Crystal record: ZrTi3Ni4In2Sb2 (C2)

ZrTi3Ni4In2Sb2 was derived from Ti2Ni2InSb (I-42d) by replacing 25% of the Ti by Zr in an ordered pattern.

How was it computed?
HSE06: hybrid DFT, gave the structure
r2SCAN: meta-GGA DFT, relaxed for itself
PET-OMat-S: machine-learned potential, relaxed for itself

Computing times, on virtual CPUs of a shared Intel Xeon server
Method | k-points | One run
HSE06 | 4×4×4 | 7.8 min on 2 CPUs
r2SCAN | 6×6×6 | 3.2 min on 8 CPUs
r2SCAN+rVV10 | 6×6×6 | 6.4 min on 1 CPU
HSEsol | 3×3×3 | 5.3 min on 2 CPUs
PET-OMat-S | n/a | under 1 s on 1 CPU
One run is the wall time to compute the 12-atom cell from scratch, at fixed geometry with those k-points, plus any analysis of its bands, orbitals and charges, which differs between methods. Semilocal runs correct the energies, forces and stresses of HSE06 and HSEsol for a coarse k-mesh, and a single run's time leaves them out.

The properties listed below are for a state with no moment on Ni. Spin-orbit coupling is left out of the properties listed below, though the crystal holds Sb.

Where are the atoms?
data_ZrTi3Ni4In2Sb2
_symmetry_space_group_name_H-M 'C2'
_symmetry_Int_Tables_number 5
_cell_length_a 8.392
_cell_length_b 11.888
_cell_length_c 5.936
_cell_angle_alpha 90
_cell_angle_beta 134.94
_cell_angle_gamma 90
loop_
_atom_site_label
_atom_site_fract_x
_atom_site_fract_y
_atom_site_fract_z
Zr1 0 0.4963 0.5
Ti1 0 0.0033 0.5
Ti2 0 0.7544 0
Ti3 0 0.2461 0
Ni1 0.2535 0.3732 0.0182
Ni2 0.2572 0.127 0.5115
In1 0 0.248 0.5
In2 0 0.0004 0
Sb1 0 0.7509 0.5
Sb2 0 0.5002 0

What is known of its stability?
At 0 K, PET-OMat-S finds no imaginary vibration at the zone centre. Its HSE06 energy of mixing from Ti2Ni2InSb and Zr2Ni2InSb in the I-42d structure is +14 meV/atom.

What does the calculation predict?
Property | HSE06 | r2SCAN | PET-OMat-S
Band gap (eV) | 0.58 | 0.53 | n/a
Formation energy (eV/atom) | −0.595 | −0.583 | −0.488
Volume per atom (Å³) | 17.47 | 17.65 | 17.99
Bulk modulus (GPa) | n/a | n/a | 112
Harmonic-mean hole mass (m_e) | 0.74 | 0.85 | n/a

In HSE06 the gap is direct.